Relaxed structures: LiTaO3

Biaxial strain was applied to LiTaO3 in the (0001) plane. Positive strain is tensile. The atoms and the rest of the lattice relaxed, so that the only stress is the imposed one.

LiTaO3 (R3c), +1.5% biaxial strain in the (0001) plane, relaxed in r2SCAN (VASP):
{"group": "R3c", "cell": {"a": 5.214, "c": 13.692}, "sites": [["Li", "6a", 0, 0, 0.0011], ["O", "18b", 0.0515, 0.3431, 0.2889], ["Ta", "6a", 0, 0, 0.2194]]}

LiTaO3 (R3c), +1.5% biaxial strain in the (0001) plane, relaxed in vdW-DF-cx (SIESTA):
{"group": "R3c", "cell": {"a": 5.255, "c": 13.635}, "sites": [["Li", "6a", 0, 0, 0.0016], ["O", "18b", 0.0096, 0.3888, 0.0437], ["Ta", "6a", 0, 0, 0.2803]]}

LiTaO3 (R3c), +3% biaxial strain in the (0001) plane, relaxed in r2SCAN (VASP):
{"group": "R3c", "cell": {"a": 5.291, "c": 13.584}, "sites": [["Li", "6a", 0, 0, 0.4995], ["O", "18b", 0.0091, 0.3909, 0.0444], ["Ta", "6a", 0, 0, 0.2803]]}

LiTaO3 (R3c), +3% biaxial strain in the (0001) plane, relaxed in PBEsol (VASP):
{"group": "R3c", "cell": {"a": 5.299, "c": 13.545}, "sites": [["Li", "6a", 0, 0, 0.0009], ["O", "18b", 0.009, 0.3932, 0.0437], ["Ta", "6a", 0, 0, 0.281]]}

LiTaO3 (R3c), +3% biaxial strain in the (0001) plane, relaxed in vdW-DF-cx (SIESTA):
{"group": "R3c", "cell": {"a": 5.333, "c": 13.511}, "sites": [["Li", "6a", 0, 0, 0.4959], ["O", "18b", 0.061, 0.3417, 0.2904], ["Ta", "6a", 0, 0, 0.2201]]}

LiTaO3 (R3c), +4.5% biaxial strain in the (0001) plane, relaxed in r2SCAN (VASP):
{"group": "R3c", "cell": {"a": 5.368, "c": 13.488}, "sites": [["Li", "6a", 0, 0, 0.4996], ["O", "18b", 0.0086, 0.3981, 0.0444], ["Ta", "6a", 0, 0, 0.2801]]}

LiTaO3 (R3c), +4.5% biaxial strain in the (0001) plane, relaxed in PBEsol (VASP):
{"group": "R3c", "cell": {"a": 5.376, "c": 13.451}, "sites": [["Li", "6a", 0, 0, 0.4992], ["O", "18b", 0.0674, 0.342, 0.2895], ["Ta", "6a", 0, 0, 0.2192]]}

LiTaO3 (R3c), +4.5% biaxial strain in the (0001) plane, relaxed in vdW-DF-cx (SIESTA):
{"group": "R3c", "cell": {"a": 5.41, "c": 13.399}, "sites": [["Li", "6a", 0, 0, 0.4943], ["O", "18b", 0.0672, 0.3408, 0.2908], ["Ta", "6a", 0, 0, 0.2204]]}

LiTaO3 (R3c), +4.5% biaxial strain in the (0001) plane, other dimensions held, relaxed in r2SCAN (VASP):
{"group": "R3c", "cell": {"a": 5.368, "c": 13.818}, "sites": [["Li", "6a", 0, 0, 0.4963], ["O", "18b", 0.0082, 0.4023, 0.0455], ["Ta", "6a", 0, 0, 0.2802]]}

LiTaO3 (R3c), +4.5% biaxial strain in the (0001) plane, other dimensions held, relaxed in PBEsol (VASP):
{"group": "R3c", "cell": {"a": 5.376, "c": 13.779}, "sites": [["Li", "6a", 0, 0, 0.0038], ["O", "18b", 0.0729, 0.342, 0.2881], ["Ta", "6a", 0, 0, 0.2189]]}

LiTaO3 (R3c), +4.5% biaxial strain in the (0001) plane, other dimensions held, relaxed in vdW-DF-cx (SIESTA):
{"group": "R3c", "cell": {"a": 5.41, "c": 13.762}, "sites": [["Li", "6a", 0, 0, 0.4984], ["O", "18b", 0.072, 0.3406, 0.2895], ["Ta", "6a", 0, 0, 0.2203]]}
